Relaxed structures: In3GaTe4

Biaxial strain was applied to In3GaTe4 in the (0001) plane. Positive strain is tensile. The atoms and the rest of the lattice relaxed, so that the only stress is the imposed one.

In3GaTe4 (P3m1), relaxed in PBE+D3 (VASP):
{"group": "P3m1", "cell": {"a": 4.308, "c": 17.39}, "sites": [["Ga", "1a", 0, 0, 0.4197], ["In", "1a", 0, 0, 0.5706], ["In", "1b", "1/3", "2/3", 0.0817], ["In", "1b", "1/3", "2/3", 0.9216], ["Te", "1b", "1/3", "2/3", 0.3522], ["Te", "1b", "1/3", "2/3", 0.651], ["Te", "1c", "2/3", "1/3", 0.1624], ["Te", "1c", "2/3", "1/3", 0.8409]]}

In3GaTe4 (P3m1), -1% biaxial strain in the (0001) plane, relaxed in r2SCAN+D3(BJ) (VASP):
{"group": "P3m1", "cell": {"a": 4.21, "c": 17.722}, "sites": [["Ga", "1a", 0, 0, 0.4213], ["In", "1a", 0, 0, 0.5685], ["In", "1b", "1/3", "2/3", 0.0801], ["In", "1b", "1/3", "2/3", 0.9236], ["Te", "1b", "1/3", "2/3", 0.3534], ["Te", "1b", "1/3", "2/3", 0.6492], ["Te", "1c", "2/3", "1/3", 0.1612], ["Te", "1c", "2/3", "1/3", 0.8426]]}

In3GaTe4 (P3m1), -1% biaxial strain in the (0001) plane, relaxed in PBE+D3(BJ) (GPAW):
{"group": "P3m1", "cell": {"a": 4.205, "c": 17.235}, "sites": [["Ga", "1a", 0, 0, 0.4194], ["In", "1a", 0, 0, 0.5709], ["In", "1b", "1/3", "2/3", 0.082], ["In", "1b", "1/3", "2/3", 0.9212], ["Te", "1b", "1/3", "2/3", 0.3483], ["Te", "1b", "1/3", "2/3", 0.6549], ["Te", "1c", "2/3", "1/3", 0.1665], ["Te", "1c", "2/3", "1/3", 0.8368]]}

In3GaTe4 (P3m1), -1% biaxial strain in the (0001) plane, relaxed in PBE+D3 (VASP):
{"group": "P3m1", "cell": {"a": 4.265, "c": 17.555}, "sites": [["Ga", "1a", 0, 0, 0.4207], ["In", "1a", 0, 0, 0.57], ["In", "1b", "1/3", "2/3", 0.0807], ["In", "1b", "1/3", "2/3", 0.9222], ["Te", "1b", "1/3", "2/3", 0.3524], ["Te", "1b", "1/3", "2/3", 0.651], ["Te", "1c", "2/3", "1/3", 0.162], ["Te", "1c", "2/3", "1/3", 0.8409]]}

In3GaTe4 (P3m1), -2% biaxial strain in the (0001) plane, relaxed in r2SCAN+D3(BJ) (VASP):
{"group": "P3m1", "cell": {"a": 4.167, "c": 17.859}, "sites": [["Ga", "1a", 0, 0, 0.4223], ["In", "1a", 0, 0, 0.5682], ["In", "1b", "1/3", "2/3", 0.0791], ["In", "1b", "1/3", "2/3", 0.9239], ["Te", "1b", "1/3", "2/3", 0.3539], ["Te", "1b", "1/3", "2/3", 0.6496], ["Te", "1c", "2/3", "1/3", 0.1608], ["Te", "1c", "2/3", "1/3", 0.8422]]}

In3GaTe4 (P3m1), -2% biaxial strain in the (0001) plane, relaxed in PBE+D3(BJ) (GPAW):
{"group": "P3m1", "cell": {"a": 4.162, "c": 17.358}, "sites": [["Ga", "1a", 0, 0, 0.42], ["In", "1a", 0, 0, 0.5703], ["In", "1b", "1/3", "2/3", 0.0813], ["In", "1b", "1/3", "2/3", 0.9218], ["Te", "1b", "1/3", "2/3", 0.3483], ["Te", "1b", "1/3", "2/3", 0.6551], ["Te", "1c", "2/3", "1/3", 0.1665], ["Te", "1c", "2/3", "1/3", 0.8367]]}

In3GaTe4 (P3m1), -2% biaxial strain in the (0001) plane, relaxed in PBE+D3 (VASP):
{"group": "P3m1", "cell": {"a": 4.222, "c": 17.693}, "sites": [["Ga", "1a", 0, 0, 0.4213], ["In", "1a", 0, 0, 0.5693], ["In", "1b", "1/3", "2/3", 0.08], ["In", "1b", "1/3", "2/3", 0.9229], ["Te", "1b", "1/3", "2/3", 0.3524], ["Te", "1b", "1/3", "2/3", 0.6511], ["Te", "1c", "2/3", "1/3", 0.1621], ["Te", "1c", "2/3", "1/3", 0.8409]]}

In3GaTe4 (P3m1), -3% biaxial strain in the (0001) plane, relaxed in r2SCAN+D3(BJ) (VASP):
{"group": "P3m1", "cell": {"a": 4.125, "c": 17.968}, "sites": [["Ga", "1a", 0, 0, 0.4226], ["In", "1a", 0, 0, 0.5675], ["In", "1b", "1/3", "2/3", 0.0786], ["In", "1b", "1/3", "2/3", 0.9246], ["Te", "1b", "1/3", "2/3", 0.3536], ["Te", "1b", "1/3", "2/3", 0.6498], ["Te", "1c", "2/3", "1/3", 0.1612], ["Te", "1c", "2/3", "1/3", 0.8421]]}

In3GaTe4 (P3m1), -3% biaxial strain in the (0001) plane, relaxed in PBE+D3(BJ) (GPAW):
{"group": "P3m1", "cell": {"a": 4.12, "c": 17.477}, "sites": [["Ga", "1a", 0, 0, 0.4206], ["In", "1a", 0, 0, 0.5697], ["In", "1b", "1/3", "2/3", 0.0806], ["In", "1b", "1/3", "2/3", 0.9224], ["Te", "1b", "1/3", "2/3", 0.3482], ["Te", "1b", "1/3", "2/3", 0.6553], ["Te", "1c", "2/3", "1/3", 0.1666], ["Te", "1c", "2/3", "1/3", 0.8366]]}

In3GaTe4 (P3m1), -3% biaxial strain in the (0001) plane, relaxed in PBE+D3 (VASP):
{"group": "P3m1", "cell": {"a": 4.179, "c": 17.827}, "sites": [["Ga", "1a", 0, 0, 0.4218], ["In", "1a", 0, 0, 0.5685], ["In", "1b", "1/3", "2/3", 0.0794], ["In", "1b", "1/3", "2/3", 0.9237], ["Te", "1b", "1/3", "2/3", 0.3523], ["Te", "1b", "1/3", "2/3", 0.6511], ["Te", "1c", "2/3", "1/3", 0.1622], ["Te", "1c", "2/3", "1/3", 0.841]]}

In3GaTe4 (P3m1), -3% biaxial strain in the (0001) plane, other dimensions held, relaxed in r2SCAN+D3(BJ) (VASP):
{"group": "P3m1", "cell": {"a": 4.125, "c": 17.614}, "sites": [["Ga", "1a", 0, 0, 0.4212], ["In", "1a", 0, 0, 0.5685], ["In", "1b", "1/3", "2/3", 0.08], ["In", "1b", "1/3", "2/3", 0.9234], ["Te", "1b", "1/3", "2/3", 0.3513], ["Te", "1b", "1/3", "2/3", 0.6521], ["Te", "1c", "2/3", "1/3", 0.1639], ["Te", "1c", "2/3", "1/3", 0.8397]]}

In3GaTe4 (P3m1), -3% biaxial strain in the (0001) plane, other dimensions held, relaxed in PBE+D3(BJ) (GPAW):
{"group": "P3m1", "cell": {"a": 4.12, "c": 17.112}, "sites": [["Ga", "1a", 0, 0, 0.4192], ["In", "1a", 0, 0, 0.5707], ["In", "1b", "1/3", "2/3", 0.082], ["In", "1b", "1/3", "2/3", 0.9212], ["Te", "1b", "1/3", "2/3", 0.3459], ["Te", "1b", "1/3", "2/3", 0.6575], ["Te", "1c", "2/3", "1/3", 0.1693], ["Te", "1c", "2/3", "1/3", 0.8341]]}

In3GaTe4 (P3m1), -3% biaxial strain in the (0001) plane, other dimensions held, relaxed in PBE+D3 (VASP):
{"group": "P3m1", "cell": {"a": 4.179, "c": 17.391}, "sites": [["Ga", "1a", 0, 0, 0.4201], ["In", "1a", 0, 0, 0.5699], ["In", "1b", "1/3", "2/3", 0.0811], ["In", "1b", "1/3", "2/3", 0.9222], ["Te", "1b", "1/3", "2/3", 0.3495], ["Te", "1b", "1/3", "2/3", 0.654], ["Te", "1c", "2/3", "1/3", 0.1655], ["Te", "1c", "2/3", "1/3", 0.8378]]}
